Orthorhombic K5RbAu4BrCl from first principles

K5RbAu4BrCl was derived from Cs3Au2Br (P4/mmm) by replacing 50% of the Br by Cl in an ordered pattern, then replacing Cs by Rb, then replacing 83.3% of the Rb by K in an ordered pattern.

We optimised the atoms and lattice with plane-wave r2SCAN in our DFT code, keeping the symmetry. We then ran the hybrid HSE06 (VASP) on the result. For comparison we relaxed it with PBEsol (our DFT code).

Computing times, on virtual CPUs of a shared AMD EPYC server
Method | k-points | One run
r2SCAN (our DFT code) | 4×4×4 | 2 min on 1 CPU
PBEsol (our DFT code) | 4×4×4 | 59 s on 1 CPU
r2SCAN+D4 (our DFT code) | 4×4×4 | 61 s on 1 CPU
mBEEF (VASP) | 4×4×4 | not given
HSE06 (VASP) | 2×2×2 | not given
One run is the wall time to compute the 12-atom cell from scratch, at fixed geometry with those k-points, plus any analysis of its bands, orbitals and charges, which differs between methods.

The formation energy's elemental references include the Br2 molecule.

The crystal is orthorhombic (Imm2). Its primitive cell in extended XYZ format, in Å:
12
Lattice="-3.9224 3.9224 0 -3.9372 -3.9372 0 3.9298 0.0074 11.9224" pbc="T T T"
Cl -1.969 -1.969 5.912
Br -1.961 1.961 5.899
K 0 0 0.025
K -3.93 -0.007 0.02
K 0 0 4.025
K -3.93 -0.007 4.024
K 0 0 7.879
Rb -3.93 -0.007 7.888
Au -1.969 -1.969 1.948
Au -1.961 1.961 1.942
Au -1.969 -1.969 10.026
Au -1.961 1.961 10.024

At 0 K, r2SCAN finds a vibration that is very soft or unstable.

Property | r2SCAN | HSE06 | PBEsol
Band gap (eV) | 0.67 | 0.56 | 0.22
Formation energy (eV/atom) | −0.896 | n/a | −0.689
Volume per atom (Å³) | 30.69 | n/a | 29.51
Harmonic-mean electron mass (m_e) | 0.341 | n/a | n/a

In r2SCAN the gap is indirect; the valence edge is mainly Au s; the conduction edge is mainly K s. mBEEF typically makes a semiconductor's gap 0.5 eV too narrow. mBEEF in the program VASP disagrees on the band gap, giving 0.98 eV. Local-orbital PBEsol+D3 in the program SIESTA disagrees on the volume per atom, giving 26.97 Å³.